Relaxed structures: MoReS2Se2

A uniaxial stress strained MoReS2Se2 along [11-20]. Positive strain is tensile. Indices refer to the conventional cell of the ordered crystal (P-6m2). The atoms and the rest of the lattice relaxed, so that the only stress is the imposed one.

MoReS2Se2 (P-6m2), -1.5% uniaxial strain along [11-20], relaxed in PBE+D3(BJ) (GPAW):
{"group": "Amm2", "cell": {"a": 12.588, "b": 3.103, "c": 5.462}, "sites": [["Mo", "2b", 0.5, 0, 0.667], ["Re", "2a", 0, 0, 0.3332], ["S", "4c", 0.3747, 0, 0.3347], ["Se", "4c", 0.1412, 0, 0.6652]]}

MoReS2Se2 (P-6m2), -0.75% uniaxial strain along [11-20], relaxed in PBE+D3(BJ) (GPAW):
{"group": "Amm2", "cell": {"a": 12.557, "b": 3.127, "c": 5.459}, "sites": [["Mo", "2b", 0.5, 0, 0.6668], ["Re", "2a", 0, 0, 0.3333], ["S", "4c", 0.3747, 0, 0.334], ["Se", "4c", 0.141, 0, 0.6659]]}

MoReS2Se2 (P-6m2), +0.75% uniaxial strain along [11-20], relaxed in PBE+D3(BJ) (GPAW):
{"group": "Amm2", "cell": {"a": 12.483, "b": 3.174, "c": 5.456}, "sites": [["Mo", "2b", 0.5, 0, 0.3336], ["Re", "2a", 0, 0, 0.6665], ["S", "4c", 0.3746, 0, 0.6674], ["Se", "4c", 0.1406, 0, 0.3326]]}

MoReS2Se2 (P-6m2), +1.5% uniaxial strain along [11-20], relaxed in PBE+D3(BJ) (GPAW):
{"group": "Amm2", "cell": {"a": 12.443, "b": 3.198, "c": 5.454}, "sites": [["Mo", "2b", 0.5, 0, 0.3338], ["Re", "2a", 0, 0, 0.6664], ["S", "4c", 0.3745, 0, 0.6681], ["Se", "4c", 0.1404, 0, 0.3318]]}

MoReS2Se2 (P-6m2), +1.5% uniaxial strain along [11-20], other dimensions held, relaxed in PBE+D3(BJ) (GPAW):
{"group": "Amm2", "cell": {"a": 12.522, "b": 3.198, "c": 5.457}, "sites": [["Mo", "2b", 0.5, 0, 0.3339], ["Re", "2a", 0, 0, 0.6663], ["S", "4c", 0.3752, 0, 0.6682], ["Se", "4c", 0.1396, 0, 0.3317]]}
